Relaxed structures: Ca2MgHgAs4

In Ca2MgHgAs4, every As atom was replaced by P, Sb or Bi. Each began in the structure of Ca2MgHgAs4, and the atoms and the lattice relaxed within its symmetry.

Ca2MgHgP4 (I-4m2), unstable to distortion according to a learned potential, relaxed in PBEsol (VASP):
{"group": "I-4m2", "cell": {"a": 3.909, "c": 20.929}, "sites": [["Ca", "4e", 0, 0, 0.1057], ["Hg", "2d", 0, 0.5, 0.75], ["Mg", "2c", 0, 0.5, 0.25], ["P", "4e", 0, 0, 0.3342], ["P", "4f", 0, 0.5, 0.5008]]}

Ca2MgHgSb4 (I-4m2), relaxed in PBEsol (VASP):
{"group": "I-4m2", "cell": {"a": 4.371, "c": 21.936}, "sites": [["Ca", "4e", 0, 0, 0.1123], ["Hg", "2d", 0, 0.5, 0.75], ["Mg", "2c", 0, 0.5, 0.25], ["Sb", "4e", 0, 0, 0.3399], ["Sb", "4f", 0, 0.5, 0.5018]]}

Ca2MgHgBi4 (I-4m2), relaxed in PBEsol (VASP):
{"group": "I-4m2", "cell": {"a": 4.546, "c": 21.555}, "sites": [["Bi", "4e", 0, 0, 0.3456], ["Bi", "4f", 0, 0.5, 0.5025], ["Ca", "4e", 0, 0, 0.1178], ["Hg", "2d", 0, 0.5, 0.75], ["Mg", "2c", 0, 0.5, 0.25]]}

Ca2MgHgSb4 (I-4m2), held on the lattice of Ca2MgHgAs4, relaxed in r2SCAN (VASP):
{"group": "I-4m2", "cell": {"a": 4.084, "c": 21.766}, "sites": [["Ca", "4e", 0, 0, 0.1112], ["Hg", "2d", 0, 0.5, 0.75], ["Mg", "2c", 0, 0.5, 0.25], ["Sb", "4e", 0, 0, 0.3412], ["Sb", "4f", 0, 0.5, 0.501]]}

Ca2MgHgSb4 (I-4m2), held on the lattice of Ca2MgHgAs4, relaxed in PBEsol (VASP):
{"group": "I-4m2", "cell": {"a": 4.054, "c": 21.254}, "sites": [["Ca", "4e", 0, 0, 0.1131], ["Hg", "2d", 0, 0.5, 0.75], ["Mg", "2c", 0, 0.5, 0.25], ["Sb", "4e", 0, 0, 0.3451], ["Sb", "4f", 0, 0.5, 0.5008]]}
